Crystal record: Fe4CoNi (Pm)

The starting structure is that of Fe (Im-3m), with 1/6 of the Fe replaced by Co and 1/6 of the Fe replaced by Ni in one ordered arrangement.

We optimised the atoms and lattice with plane-wave PBEsol in GPAW, keeping the symmetry. We then ran rSCAN (VASP) on the result. For comparison we relaxed it with the machine-learned potential PET-OMat-S.

Computing times, on virtual CPUs of a shared server
Method | k-points | One run
PBEsol (GPAW) | 15×9×6 | 7.9 min on 8 CPUs
rSCAN (VASP) | 15×9×6 | not given
PET-OMat-S | n/a | under 1 s on 1 CPU
One run is the wall time to compute the 6-atom cell from scratch, at fixed geometry with those k-points, plus any analysis of its bands, orbitals and charges, which differs between methods.

The density of states is a broadened average over interpolated bands, and can be 20% or more from the value at the Fermi level itself. Bulk Fe4CoNi was computed with parallel spins. At its relaxed geometry under PBEsol, one antiparallel start ends about 250 meV per magnetic atom higher, and no other order was tried. The k-mesh alone can make changes of about 3% in the density of states, so its trend here is hardly resolved.

Formation energy (eV/atom): PBEsol gives 0.024, PET-OMat-S gives −0.001
Spin moment per atom (μB): PBEsol gives 2.05, rSCAN gives 2.22
Volume per atom (Å³): PBEsol gives 11.06, PET-OMat-S gives 11.44
Bulk modulus (GPa): PET-OMat-S gives 171
Density of states at E_F (states/eV per atom): PBEsol gives 0.93, rSCAN gives 0.61

It has no band gap in PBEsol, and the states at the Fermi level are mainly Fe d and Ni d.

At 0 K, PET-OMat-S finds no imaginary vibration in a supercell of 48 atoms. In PBEsol it is unstable against its elements.

The crystal is monoclinic (Pm). Its primitive cell in POSCAR format:
Fe4CoNi
1.0
-2.4286 0 0.0004
0 -3.978 0
-0.0283 0 6.8717
Fe Co Ni
4 1 1
Direct
0.9964 0 0.9989
0.6779 0.5 0.1665
0.9882 0.5 0.5015
0.336 0.5 0.833
0.678 0 0.6671
0.3236 0 0.333